Relaxed structures: Fe3Ir8

Films of Fe3Ir8 with (100) faces were cut to different thicknesses. Each has the bulk's composition, and bare surfaces. Indices refer to the conventional cell of the ordered crystal (C2/m). On the cubic axes of the simpler crystal in which Fe and Ir aren't told apart, (100) is of the type {510}. The in-plane lattice was held at the bulk's, and all atoms relaxed.

The (100) surface of Fe3Ir8 (C2/m), 4.1 Å film, spin-polarized, relaxed in PBEsol:
11
Lattice="3.7548 0 0 0 9.6067 0 0 0 16.683" pbc="T T F"
Ir 0 7.997 6.686
Ir 1.877 6.308 7.19
Ir 0 4.583 7.447
Fe 1.877 2.731 7.612
Ir 0 0.646 7.741
Fe 1.877 8.508 8.341
Ir 0 6.764 8.942
Fe 1.877 4.679 9.071
Ir 0 2.826 9.236
Ir 1.877 1.101 9.493
Ir 0 9.019 9.997

The (100) surface of Fe3Ir8 (C2/m), 8.1 Å film, spin-polarized, relaxed in PBEsol:
22
Lattice="3.7548 0 0 0 9.6067 0 0 0 20.7372" pbc="T T F"
Ir 0 8.121 6.666
Ir 1.877 6.319 6.978
Ir 0 4.494 7.343
Fe 1.877 2.672 7.667
Ir 0 0.738 7.933
Fe 1.877 8.536 8.302
Ir 0 6.662 8.765
Fe 1.877 4.792 9.046
Ir 0 2.968 9.418
Ir 1.877 1.125 9.741
Ir 0 8.897 10.16
Ir 1.877 7.02 10.577
Ir 0 5.186 10.996
Ir 1.877 3.342 11.32
Fe 0 1.519 11.691
Ir 1.877 9.256 11.972
Fe 0 7.381 12.435
Ir 1.877 5.572 12.805
Fe 0 3.638 13.071
Ir 1.877 1.817 13.394
Ir 0 9.598 13.759
Ir 1.877 7.797 14.071

The (100) surface of Fe3Ir8 (C2/m), 12.2 Å film, spin-polarized, relaxed in PBEsol:
33
Lattice="3.7548 0 0 0 9.6067 0 0 0 24.7914" pbc="T T F"
Ir 0 8.127 6.653
Ir 1.877 6.327 6.98
Ir 0 4.498 7.336
Fe 1.877 2.645 7.656
Ir 0 0.722 7.946
Fe 1.877 8.542 8.278
Ir 0 6.675 8.77
Fe 1.877 4.789 9.031
Ir 0 2.965 9.408
Ir 1.877 1.121 9.756
Ir 0 8.897 10.205
Ir 1.877 7.026 10.6
Ir 0 5.183 10.94
Ir 1.877 3.319 11.298
Fe 0 1.526 11.671
Ir 1.877 9.291 12.019
Fe 0 7.409 12.396
Ir 1.877 5.528 12.772
Fe 0 3.685 13.121
Ir 1.877 1.893 13.494
Ir 0 0.029 13.851
Ir 1.877 7.792 14.191
Ir 0 5.921 14.587
Ir 1.877 4.091 15.035
Ir 0 2.247 15.383
Fe 1.877 0.423 15.761
Ir 0 8.144 16.021
Fe 1.877 6.277 16.513
Ir 0 4.489 16.846
Fe 1.877 2.567 17.136
Ir 0 0.714 17.456
Ir 1.877 8.491 17.811
Ir 0 6.692 18.138
